Tm9V4P (P63/mmc)

The starting structure is that of Hf9W4P (P63/mmc), with Hf replaced by Tm, and W replaced by V.

Method
VASP relaxed the atoms and the lattice in PBE, with PBE PAW potentials (P, V_pv, Tm_3), a 520 eV cutoff, Gaussian smearing of 0.1 eV and 4×4×3 k-points along the computed cell's own vectors. The spins are collinear and spin–orbit coupling is left out, so no moment has an orbital part. An atom's moment is the part within a sphere round it, so the atoms' moments needn't add up to the cell's. In a test, such moments on V to Ni lay typically 0.2 to 0.4 μB from measured ordered moments. In a test, a search of spin orders like the one below ended with antiparallel spins for three in four known antiferromagnets, and with parallel ones for seven in eight ferromagnets.

Computing times, on virtual CPUs of a shared Intel Xeon server
Method | k-points | Work | Runs | Total CPU time
PBE (VASP) | 4×4×3 | 1 cell of 28 atoms, relaxed | 4 | 6.6 h
A total includes any relaxation, mostly from another method's geometry, and further runs for band edges, spin states, other properties or references, whose cells and meshes can differ.

The 4f electrons of Tm are frozen in the core, as in Tm³⁺, so no computed moment includes theirs. By Hund's rules the free ion has 7 μB, from spin and orbit together, and a crystal's field can lower that. The PBE formation energy is against the pure elements, each relaxed by the same method, and has no fitted corrections. In a test on known compounds, such values lay typically 0.05 eV per atom from measured enthalpies, and over 0.18 in one case of ten. It doesn't show whether the crystal is stable against other compounds.

Structure
The crystal is hexagonal, P63/mmc (No. 194), with a = 8.998 Å, c = 9.534 Å. These and the sites are of the conventional cell, and the computed one has 28 atoms.

Element | Site | Position | Spin moment in PBE, without the 4f electrons of Tm (μB)
P | 2c | 1/3, 2/3, 1/4 | 0.00
V | 6h | 0.1765, 0.0883, 1/4 | −0.26
V | 2a | 0, 0, 0 | 1.36
Tm | 12k | 0.2000, 0.4000, 0.0519 | 0.02
Tm | 6h | 0.5410, 0.0819, 1/4 | 0.10

Results
Net spin moment of the 28-atom cell, without the 4f electrons of Tm: PBE gives 2.46 μB
Formation energy: PBE gives −0.063 eV/atom
Volume: PBE gives 23.87 Å³ per atom

In PBE the state given has antiparallel spins that don't cancel, and no gap or one of under 0.1 eV. Its spins started with sizes of 2.5 μB on V. The crystal was first relaxed from a start with parallel spins, and one other pattern of signs was then tried at that geometry. The first state is the one given. The other had no atom with a moment of 0.1 μB or more, with a net moment of 0.00 μB for this cell, and lay 13 meV per atom of V above it. An order that wasn't tried may lie lower. The relaxation kept the symmetry of the atoms and their starting spins. Any distortions of under 0.02 Å were then averaged out.